Trigonal Co3Ga2Sn2 from first principles

Co3Ga2Sn2 was modelled from Co3Ga2Al2 (R-3m) by replacing Al by Sn.

Structure relaxed by r2SCAN in the program VASP. Also run on that structure: SOGGA (VASP). Relaxed separately: PBEsol (VASP) and the machine-learned potential PET-OMat-S.

Computing times, on virtual CPUs of a shared Intel Xeon server
Method | k-points | One run
r2SCAN (VASP) | 11×11×11 | not given
r2SCAN (GPAW) | 11×11×11 | 12 min on 8 CPUs
PBEsol (VASP) | 11×11×11 | not given
SOGGA (VASP) | 11×11×11 | not given
MS2 (VASP) | 11×11×11 | not given
PET-OMat-S | n/a | under 1 s on 1 CPU
One run is the wall time to compute the 7-atom cell from scratch, at fixed geometry with those k-points, plus any analysis of its bands, orbitals and charges, which differs between methods.

The properties listed below are for a state with no moment on Co. SOGGA is a GGA for solids, which keeps the gradient expansion to second order. The density of states is a broadened average over interpolated bands, and can be 20% or more from the value at the Fermi level itself.

data_Co3Ga2Sn2
_symmetry_space_group_name_H-M 'R-3m'
_symmetry_Int_Tables_number 166
_cell_length_a 4.246
_cell_length_b 4.246
_cell_length_c 19.788
_cell_angle_alpha 90
_cell_angle_beta 90
_cell_angle_gamma 120
loop_
_atom_site_label
_atom_site_fract_x
_atom_site_fract_y
_atom_site_fract_z
Sn1 0 0 0.3863
Co1 0 0 0
Co2 0 0 0.253
Ga1 0 0 0.1326

Formation energy (eV/atom): r2SCAN gives 0.037, PBEsol gives −0.143, PET-OMat-S gives −0.084
Volume per atom (Å³): r2SCAN gives 14.71, PBEsol gives 14.58, PET-OMat-S gives 15.24
Bulk modulus (GPa): PET-OMat-S gives 124
Density of states at E_F (states/eV per atom): r2SCAN gives 0.33, PBEsol gives 0.41, SOGGA gives 0.42

It has no band gap in r2SCAN, and the states at the Fermi level are mainly Co d.

At 0 K, PET-OMat-S finds no imaginary vibration in a supercell of 28 atoms. In r2SCAN it is unstable against its elements.